In6Al2As7Sb (P3m1)

The starting structure is that of InAs (P6_3mc), with 1/8 of the As replaced by Sb and 1/4 of the In replaced by Al in one ordered arrangement.

Method
VASP relaxed the cell in r2SCAN, with PBE PAW potentials (Al, As, In_d, Sb), a 500 eV cutoff, Gaussian smearing of 0.02 eV. A copy was also relaxed with PBEsol (VASP), the machine-learned potential PET-OMat-S and OFR2 (VASP).

Computing times, on virtual CPUs of a shared Intel Xeon server
Method | k-points | One run
r2SCAN (VASP) | 7×7×1 | not given
r2SCAN (GPAW) | 7×7×1 | 2.3 min on 8 CPUs
PBEsol (VASP) | 7×7×1 | not given
SCAN (VASP) | 7×7×1 | not given
OFR2 (VASP) | 7×7×1 | not given
Hartree-Fock (VASP) | 4×4×1 | not given
HSE06 (VASP) | 4×4×1 | not given
PET-OMat-S | n/a | under 1 s on 1 CPU
One run is the wall time to compute the 16-atom cell from scratch, at fixed geometry with those k-points, plus any analysis of its bands, orbitals and charges, which differs between methods.

OFR2 is an orbital-free form of r2SCAN, made for metals, which takes the density's Laplacian in place of the kinetic energy density.

Properties
Method | Formation energy (eV/atom) | Bulk modulus (GPa)
r2SCAN | −0.379 | n/a
PBEsol | −0.192 | n/a
PET-OMat-S | −0.234 | 49
OFR2 | −0.309 | n/a

Stability
At 0 K, PBEsol finds no imaginary vibration at the zone centre, though PET-OMat-S finds a vibration that is very soft or unstable.

Structure
data_In6Al2As7Sb
_symmetry_space_group_name_H-M 'P3m1'
_symmetry_Int_Tables_number 156
_cell_length_a 4.268
_cell_length_b 4.268
_cell_length_c 28.229
_cell_angle_alpha 90
_cell_angle_beta 90
_cell_angle_gamma 120
loop_
_atom_site_label
_atom_site_fract_x
_atom_site_fract_y
_atom_site_fract_z
Al1 0.3333 0.6667 0.1253
Al2 0.3333 0.6667 0.3647
As1 0.3333 0.6667 0.2127
As2 0 0 0.1002
As3 0 0 0.3399
As4 0.3333 0.6667 0.7208
As5 0 0 0.5947
As6 0.3333 0.6667 0.9732
As7 0 0 0.847
In1 0 0 0.0058
In2 0 0 0.2455
In3 0.3333 0.6667 0.6272
In4 0 0 0.5018
In5 0.3333 0.6667 0.8794
In6 0 0 0.7533
Sb1 0.3333 0.6667 0.4594